Computed properties of Al3InSe6 (C2)

This crystal was built from In2Se3 (C2/m) by replacing 75% of the In by Al in an ordered pattern.

VASP relaxed the cell in PBEsol, with PBE PAW potentials (Al, Se, In_d), a 450 eV cutoff, Gaussian smearing of 0.02 eV. That geometry also served for the hybrid HSE06 (VASP). A copy was also relaxed with the machine-learned potential PET-OMat-S+D3(BJ).

Computing times, on virtual CPUs of a shared Intel Xeon server
Method | k-points | One run
PBEsol (VASP) | 5×5×4 | 2 min on 1 CPU
r2SCAN (VASP) | 5×5×4 | 4.8 min on 1 CPU
mBEEF (VASP) | 5×5×4 | 3 min on 2 CPUs
B3PW91 (VASP) | 3×3×2 | 96 s on 6 CPUs
HSE06 (VASP) | 3×3×2 | 98 s on 6 CPUs
PET-OMat-S+D3(BJ) | n/a | under 1 s on 1 CPU
One run is the wall time to compute the 10-atom cell from scratch, at fixed geometry with those k-points, plus any analysis of its bands, orbitals and charges, which differs between methods.

A review of the runs doubts the volume per atom, band gap, harmonic-mean electron mass and formation energy from mBEEF (VASP), as this method may have relaxed the cell to another structure than the given one.

Monoclinic, C2 (No. 5), with a = 6.428 Å, b = 11.364 Å, c = 6.474 Å, β = 110.3°
Se 4c (0.243, 0.0115, 0.729), 4c (0.239, 0.8410, 0.241), 4c (0.260, 0.1528, 0.230)
Al 2a (0, 0.9983, 0), 2b (0, 0.4965, 1/2), 2a (0, 0.6475, 0)
In 2a (0, 0.3471, 0)

At 0 K, PBEsol finds no imaginary vibration at the zone centre, though r2SCAN in the program VASP finds it unstable, with imaginary vibration at the zone centre (down to 50i cm⁻¹). Its PBEsol energy of mixing from In2Se3 and Al2Se3 in the C2/m structure is +20 meV/atom.

Property | PBEsol | HSE06 | PET-OMat-S+D3(BJ)
Band gap (eV) | 0.37 | 1.10 | n/a
Formation energy (eV/atom) | −0.697 | n/a | −0.694
Volume per atom (Å³) | 22.18 | n/a | 21.99
Bulk modulus (GPa) | 47 | n/a | 47
Harmonic-mean electron mass (m_e) | 0.336 | n/a | n/a

In PBEsol the gap is indirect; the valence edge is mainly Se p. The hybrid B3PW91 in the program VASP disagrees on the band gap, giving 1.50 eV. mBEEF in the program VASP disagrees on the volume per atom, giving 23.75 Å³.